Computed properties of Zr3W3Bi2 (R32)

Zr3W3Bi2 was built from Zr3Mo3Bi2 (R32; itself made from Nb3Sb by substitution) by replacing Mo by W.

The geometry is from PBE (420 eV cutoff) under symmetry constraints.

Computing times, on virtual CPUs of a shared Intel Xeon (Granite Rapids) server
Method | k-points | One run
PBE | 7×7×7 | 1.7 min on 1 CPU
r2SCAN | 7×7×7 | 63 s on 1 CPU
One run is the wall time to compute the 8-atom cell from scratch, at fixed geometry with those k-points, plus any analysis of its bands, orbitals and charges, which differs between methods.

The density of states is a broadened average over interpolated bands, and can be 20% or more from the value at the Fermi level itself.

The crystal is trigonal (R32). Its primitive cell in fractional coordinates:
a, b, c = 5.443, 5.443, 5.443 Å; α, β, γ = 88.63°, 88.63°, 88.63°
Zr 0.7438 0 0.2562
Zr 0 0.2562 0.7438
Zr 0.2562 0.7438 0
W 0.7276 0.5 0.2724
W 0.5 0.2724 0.7276
W 0.2724 0.7276 0.5
Bi 0.2383 0.2383 0.2383
Bi 0.7617 0.7617 0.7617

In PBE it is unstable against its elements.

Property | PBE
Formation energy (eV/atom) | 0.284
Volume per atom (Å³) | 20.14
Density of states at E_F (states/eV per atom) | 0.49

It has no band gap in PBE, and the states at the Fermi level are mainly W d and Zr d. The machine-learned potential SevenNet-0 has no result, as it relaxes the crystal to another structure.